Relaxed structures: C6H14N4O4S2

In C6H14N4O4S2, every S atom was replaced by Se or Te. Each began in the structure of C6H14N4O4S2, and the atoms and the lattice relaxed within its symmetry.

C6H14N4O4S2 (P-1), relaxed in r2SCAN+D3(BJ):
{"group": "P-1", "cell": {"a": 5.988, "b": 7.355, "c": 8.391, "alpha": 99.47, "beta": 109.3, "gamma": 113.45}, "sites": [["C", "2i", 0.0818, 0.4933, 0.5887], ["C", "2i", 0.4304, 0.0891, 0.727], ["C", "2i", 0.478, 0.404, 0.2031], ["H", "2i", 0.1595, 0.7744, 0.1784], ["H", "2i", 0.2143, 0.0981, 0.4845], ["H", "2i", 0.2901, 0.8875, 0.0392], ["H", "2i", 0.2968, 0.3855, 0.2168], ["H", "2i", 0.4289, 0.4532, 0.8257], ["H", "2i", 0.433, 0.2667, 0.0995], ["H", "2i", 0.4337, 0.7718, 0.4367], ["N", "2i", 0.3195, 0.851, 0.1535], ["N", "2i", 0.401, 0.1408, 0.5799], ["O", "2i", 0.0189, 0.5909, 0.3219], ["O", "2i", 0.3407, 0.5826, 0.6256], ["S", "2i", 0.1559, 0.9525, 0.7635]]}

C6H14N4O4S2 (P-1), relaxed in r2SCAN+D3(BJ)-ATM:
{"group": "P-1", "cell": {"a": 6.019, "b": 7.385, "c": 8.411, "alpha": 99.23, "beta": 109.4, "gamma": 113.66}, "sites": [["C", "2i", 0.0814, 0.4932, 0.5886], ["C", "2i", 0.4302, 0.0885, 0.7265], ["C", "2i", 0.4799, 0.4047, 0.2036], ["H", "2i", 0.1611, 0.7757, 0.1792], ["H", "2i", 0.215, 0.0983, 0.4849], ["H", "2i", 0.2914, 0.8886, 0.0402], ["H", "2i", 0.299, 0.3848, 0.2169], ["H", "2i", 0.4274, 0.452, 0.8244], ["H", "2i", 0.4342, 0.7723, 0.4368], ["H", "2i", 0.4357, 0.269, 0.0999], ["N", "2i", 0.3207, 0.8524, 0.1544], ["N", "2i", 0.4011, 0.1405, 0.5798], ["O", "2i", 0.0193, 0.5912, 0.3224], ["O", "2i", 0.3396, 0.5826, 0.6256], ["S", "2i", 0.1566, 0.9525, 0.7632]]}

C6H14N4O4Se2 (P-1), relaxed in rVV10:
{"group": "P-1", "cell": {"a": 5.939, "b": 7.492, "c": 8.545, "alpha": 100.96, "beta": 107.2, "gamma": 112.12}, "sites": [["C", "2i", 0.0803, 0.4947, 0.5866], ["C", "2i", 0.4423, 0.105, 0.7317], ["C", "2i", 0.4802, 0.4001, 0.2118], ["H", "2i", 0.1508, 0.7656, 0.1771], ["H", "2i", 0.2304, 0.1063, 0.4926], ["H", "2i", 0.2872, 0.8749, 0.0408], ["H", "2i", 0.3033, 0.3934, 0.2308], ["H", "2i", 0.4205, 0.7623, 0.4319], ["H", "2i", 0.4266, 0.467, 0.8244], ["H", "2i", 0.4319, 0.2582, 0.1137], ["N", "2i", 0.3131, 0.8346, 0.1507], ["N", "2i", 0.415, 0.152, 0.5866], ["O", "2i", 0.0206, 0.5871, 0.3236], ["O", "2i", 0.3391, 0.5826, 0.62], ["Se", "2i", 0.1388, 0.9595, 0.7727]]}

C6H14N4O4Se2 (P-1), relaxed in r2SCAN+D3(BJ)-ATM:
{"group": "P-1", "cell": {"a": 6.065, "b": 7.498, "c": 8.523, "alpha": 99.94, "beta": 107.4, "gamma": 113.2}, "sites": [["C", "2i", 0.0756, 0.4915, 0.5857], ["C", "2i", 0.436, 0.0963, 0.7255], ["C", "2i", 0.4985, 0.5899, 0.7879], ["H", "2i", 0.1668, 0.778, 0.1884], ["H", "2i", 0.2287, 0.1059, 0.492], ["H", "2i", 0.2986, 0.8883, 0.0514], ["H", "2i", 0.3236, 0.3953, 0.2264], ["H", "2i", 0.4043, 0.4514, 0.8178], ["H", "2i", 0.4296, 0.7687, 0.4373], ["H", "2i", 0.4599, 0.2746, 0.1125], ["N", "2i", 0.3246, 0.8499, 0.1618], ["N", "2i", 0.4093, 0.1472, 0.5824], ["O", "2i", 0.0289, 0.5935, 0.3283], ["O", "2i", 0.3288, 0.5786, 0.6216], ["Se", "2i", 0.1428, 0.9549, 0.77]]}

C6H14N4O4Te2 (P-1), relaxed in rVV10:
{"group": "P-1", "cell": {"a": 6.167, "b": 7.794, "c": 8.602, "alpha": 102.27, "beta": 103.81, "gamma": 112.41}, "sites": [["C", "2i", 0.0705, 0.4919, 0.5827], ["C", "2i", 0.4486, 0.1168, 0.7275], ["C", "2i", 0.4784, 0.5872, 0.7746], ["H", "2i", 0.1666, 0.7585, 0.1919], ["H", "2i", 0.2515, 0.1175, 0.498], ["H", "2i", 0.2999, 0.8676, 0.0573], ["H", "2i", 0.3503, 0.4056, 0.2458], ["H", "2i", 0.3856, 0.4583, 0.8094], ["H", "2i", 0.4192, 0.7567, 0.4383], ["H", "2i", 0.4806, 0.2767, 0.1283], ["N", "2i", 0.3226, 0.826, 0.1632], ["N", "2i", 0.4251, 0.1614, 0.5852], ["O", "2i", 0.0334, 0.5883, 0.3295], ["O", "2i", 0.3169, 0.5736, 0.6123], ["Te", "2i", 0.126, 0.9647, 0.785]]}

C6H14N4O4Te2 (P-1), relaxed in r2SCAN+D3(BJ)-ATM:
{"group": "P-1", "cell": {"a": 6.206, "b": 7.874, "c": 8.569, "alpha": 101.93, "beta": 103.73, "gamma": 112.69}, "sites": [["C", "2i", 0.0694, 0.4917, 0.5825], ["C", "2i", 0.4474, 0.1132, 0.7241], ["C", "2i", 0.4691, 0.5828, 0.7715], ["H", "2i", 0.1736, 0.7656, 0.1981], ["H", "2i", 0.2542, 0.1199, 0.499], ["H", "2i", 0.3052, 0.8756, 0.0645], ["H", "2i", 0.36, 0.4068, 0.2476], ["H", "2i", 0.3785, 0.4541, 0.8048], ["H", "2i", 0.4207, 0.7583, 0.4391], ["H", "2i", 0.4938, 0.2856, 0.1313], ["N", "2i", 0.327, 0.8341, 0.1695], ["N", "2i", 0.4252, 0.161, 0.5841], ["O", "2i", 0.0339, 0.5857, 0.3297], ["O", "2i", 0.3111, 0.5701, 0.6109], ["Te", "2i", 0.1313, 0.9632, 0.7815]]}
